HfTaSiO6 (Imm2)

This crystal was modelled from HfZrTiO6 (Imm2; itself made from HfO2 by substitution) by replacing Zr by Ta, then replacing Ti by Si.

How was it computed?
Structure relaxed by r2SCAN in the program VASP. Relaxed separately: the machine-learned potential SevenNet-0.

Computing times, on virtual CPUs of a shared Intel Xeon server
Method | k-points | One run
r2SCAN (VASP) | 9×9×9 | 2.4 min on 4 CPUs
SevenNet-0 | n/a | under 1 s on 1 CPU
One run is the wall time to compute the 9-atom cell from scratch, at fixed geometry with those k-points, plus any analysis of its bands, orbitals and charges, which differs between methods.

A machine-learned potential finds that this structure, once disturbed, distorts and gains at least 351 meV per atom. The density of states is a broadened average over interpolated bands, and can be 20% or more from the value at the Fermi level itself.

Where are the atoms?
Orthorhombic, Imm2 (No. 44), with a = 3.583 Å, b = 4.881 Å, c = 9.945 Å
O 4d (0, 0.264, 0.496), 4d (0, 0.241, 0.156), 4d (0, 0.250, 0.844)
Si 2a (0, 0, 0.004)
Ta 2a (0, 0, 0.340)
Hf 2a (0, 0, 0.663)

What does the calculation predict?
Property | r2SCAN | SevenNet-0
Formation energy (eV/atom) | −2.722 | −2.507
Volume per atom (Å³) | 9.66 | 9.89
Density of states at E_F (states/eV per atom) | 0.12 | n/a

It has no band gap in r2SCAN, and the states at the Fermi level are mainly Ta d.

What is known of its stability?
At 0 K, SevenNet-0 finds it unstable, with imaginary vibration at the zone centre (down to 380i cm⁻¹).